Trigonal CuBiNH from first principles

CuBiNH was modelled from AgBiNH (R3m; itself made from Sr2NH by substitution) by replacing Ag by Cu.

How was it computed?
The geometry is from rev-vdW-DF2 (VASP, 520 eV cutoff) under symmetry constraints. Single-point runs followed with r2SCAN+rVV10 (VASP).

Computing times, on virtual CPUs of a shared server
Method | k-points | One run
rev-vdW-DF2 (VASP) | 12×12×12 | 2.3 min on 1 CPU
r2SCAN+rVV10 (VASP) | 12×12×12 | 5.7 min on 2 CPUs
One run is the wall time to compute the 4-atom cell from scratch, at fixed geometry with those k-points, plus any analysis of its bands, orbitals and charges, which differs between methods.

A machine-learned potential finds that this structure, once disturbed, distorts and gains at least 190 meV per atom. Spin-orbit coupling is left out of the properties listed below, though the crystal holds Bi.

Where are the atoms?
data_CuBiNH
_symmetry_space_group_name_H-M 'R3m'
_symmetry_Int_Tables_number 160
_cell_length_a 3.24
_cell_length_b 3.24
_cell_length_c 18.257
_cell_angle_alpha 90
_cell_angle_beta 90
_cell_angle_gamma 120
loop_
_atom_site_label
_atom_site_fract_x
_atom_site_fract_y
_atom_site_fract_z
H1 0 0 0.0439
N1 0 0 0.4907
Cu1 0 0 0.7355
Bi1 0 0 0.2298

What does the calculation predict?
Property | Method and value
Band gap (eV) | rev-vdW-DF2 gives 0.17, r2SCAN+rVV10 gives 0.27
Formation energy (eV/atom) | rev-vdW-DF2 gives 0.678
Volume per atom (Å³) | rev-vdW-DF2 gives 13.83

Local-orbital vdW-DF in the program SIESTA disagrees on the volume per atom, giving 15.98 Å³.

What is known of its stability?
In rev-vdW-DF2 it is unstable against its elements.